Computed properties of Mo3Zn2N (P4132)

The starting structure is a calculated one from the Alexandria database (agm005894719).

We optimised the atoms and lattice with plane-wave r2SCAN in our DFT code, keeping the symmetry. For comparison we relaxed it with PBEsol (our DFT code) and the machine-learned potential SevenNet-0+D3(BJ).

Computing times, on virtual CPUs of a shared AMD EPYC server
Method | k-points | One run
r2SCAN (our DFT code) | 3×3×3 | 37 s on 1 CPU
r2SCAN (VASP) | 3×3×3 | not given
PBEsol (our DFT code) | 3×3×3 | 24 s on 1 CPU
TM (VASP) | 3×3×3 | not given
r2SCAN+D3(BJ) (our DFT code) | 3×3×3 | 23 s on 1 CPU
HSE06 (VASP) | 2×2×2 | not given
SevenNet-0+D3(BJ) | n/a | under 1 s on 1 CPU
One run is the wall time to compute the 24-atom cell from scratch, at fixed geometry with those k-points, plus any analysis of its bands, orbitals and charges, which differs between methods.

data_Mo3Zn2N
_symmetry_space_group_name_H-M 'P4132'
_symmetry_Int_Tables_number 213
_cell_length_a 6.77
_cell_length_b 6.77
_cell_length_c 6.77
_cell_angle_alpha 90
_cell_angle_beta 90
_cell_angle_gamma 90
loop_
_atom_site_label
_atom_site_fract_x
_atom_site_fract_y
_atom_site_fract_z
N1 0.375 0.375 0.375
Zn1 0.0696 0.0696 0.0696
Mo1 0.125 0.2057 0.4557

Formation energy (eV/atom): r2SCAN gives −0.204, PBEsol gives −0.247, SevenNet-0+D3(BJ) gives −0.303
Volume per atom (Å³): r2SCAN gives 12.93, PBEsol gives 12.71, SevenNet-0+D3(BJ) gives 12.78
Bulk modulus (GPa): PBEsol gives 247, SevenNet-0+D3(BJ) gives 282
Shear modulus (GPa): PBEsol gives 112, SevenNet-0+D3(BJ) gives 70
Debye temperature from elasticity (K): PBEsol gives 492, SevenNet-0+D3(BJ) gives 392
Highest TO phonon at Γ (cm⁻¹): PBEsol gives 598, SevenNet-0+D3(BJ) gives 570

It has no band gap in r2SCAN. The hybrid HISS in our DFT code has no result, as its electronic state failed the program's own checks. The hybrid HSE06 in our DFT code has no result, as its electronic state failed the program's own checks.

At 0 K, PBEsol finds no imaginary vibration at the zone centre.